Relaxed structures: ScYN2

In ScYN2, one Sc atom in 9 (site 2 of 3) was replaced by Ca or Cd. All runs used one cell of 36 atoms, in which the atoms and the lattice relaxed.

Ca substituting for Sc (site 2 of 3) in ScYN2 (P3m1), 1 in 9, relaxed in PBE (VASP):
{"group": "P31m", "cell": {"a": 5.812, "c": 16.395}, "sites": [["Ca", "1a", 0, 0, 0.4961], ["N", "1a", 0, 0, 0.2593], ["N", "1a", 0, 0, 0.754], ["N", "2b", "1/3", "2/3", 0.2578], ["N", "2b", "1/3", "2/3", 0.7542], ["N", "3c", 0, 0.3332, 0.0841], ["N", "3c", 0, 0.3492, 0.5798], ["N", "3c", 0, 0.6483, 0.4139], ["N", "3c", 0, 0.6667, 0.9098], ["Sc", "2b", "1/3", "2/3", 0.497], ["Sc", "3c", 0, 0.3339, 0.8305], ["Sc", "3c", 0, 0.3355, 0.3393], ["Y", "1a", 0, 0, 0.9966], ["Y", "2b", "1/3", "2/3", 0.9967], ["Y", "3c", 0, 0.6668, 0.173], ["Y", "3c", 0, 0.6676, 0.6638]]}

Cd substituting for Sc (site 2 of 3) in ScYN2 (P3m1), 1 in 9, spin-polarized, relaxed in PBE (VASP):
{"group": "P31m", "cell": {"a": 5.813, "c": 16.325}, "sites": [["Cd", "1a", 0, 0, 0.4979], ["N", "1a", 0, 0, 0.2609], ["N", "1a", 0, 0, 0.7526], ["N", "2b", "1/3", "2/3", 0.2578], ["N", "2b", "1/3", "2/3", 0.7535], ["N", "3c", 0, 0.333, 0.0842], ["N", "3c", 0, 0.3558, 0.5797], ["N", "3c", 0, 0.6437, 0.4133], ["N", "3c", 0, 0.6667, 0.9093], ["Sc", "2b", "1/3", "2/3", 0.4969], ["Sc", "3c", 0, 0.3315, 0.341], ["Sc", "3c", 0, 0.335, 0.8299], ["Y", "1a", 0, 0, 0.9968], ["Y", "2b", "1/3", "2/3", 0.9969], ["Y", "3c", 0, 0.666, 0.1739], ["Y", "3c", 0, 0.6693, 0.6626]]}
